Relaxed structures: InAl5

One point defect at a time was put into InAl5: Al vacancy (site 1 of 3); In vacancy. The perfect cell has 36 atoms. Its lattice was held, and the atoms relaxed.

A neutral Al vacancy (site 1 of 3) in InAl5 (C2/m), 36-atom cell, relaxed in PBE (VASP):
{"group": "C2/m", "cell": {"a": 15.527, "b": 9.107, "c": 9.996, "beta": 110.52}, "sites": [["Al", "2d", 0, 0.5, 0.5], ["Al", "4g", 0, 0.2386, 0], ["Al", "4h", 0, 0.1569, 0.5], ["Al", "4i", 0.162, 0, 0.6743], ["Al", "4i", 0.1882, 0, 0.173], ["Al", "8j", 0.0042, 0.323, 0.2651], ["Al", "8j", 0.158, 0.3287, 0.6682], ["Al", "8j", 0.1664, 0.1625, 0.4259], ["Al", "8j", 0.1717, 0.1611, 0.9236], ["Al", "8j", 0.1758, 0.3075, 0.1801], ["In", "4i", 0.0062, 0, 0.2104], ["In", "4i", 0.136, 0.5, 0.9358], ["In", "4i", 0.1671, 0.5, 0.4121]]}

A neutral In vacancy in InAl5 (C2/m), 36-atom cell, relaxed in PBE (VASP):
{"group": "C2/m", "cell": {"a": 15.527, "b": 9.107, "c": 9.996, "beta": 110.52}, "sites": [["Al", "4g", 0, 0.3221, 0], ["Al", "4h", 0, 0.328, 0.5], ["Al", "4i", 0.0012, 0.5, 0.7523], ["Al", "4i", 0.1611, 0, 0.9171], ["Al", "4i", 0.169, 0, 0.42], ["Al", "8j", 0.0006, 0.1641, 0.7604], ["Al", "8j", 0.1568, 0.156, 0.1574], ["Al", "8j", 0.164, 0.3167, 0.4123], ["Al", "8j", 0.1667, 0.3186, 0.9154], ["Al", "8j", 0.1706, 0.167, 0.6693], ["In", "2c", 0, 0, 0.5], ["In", "4i", 0.165, 0.5, 0.1608], ["In", "4i", 0.1673, 0.5, 0.6651]]}
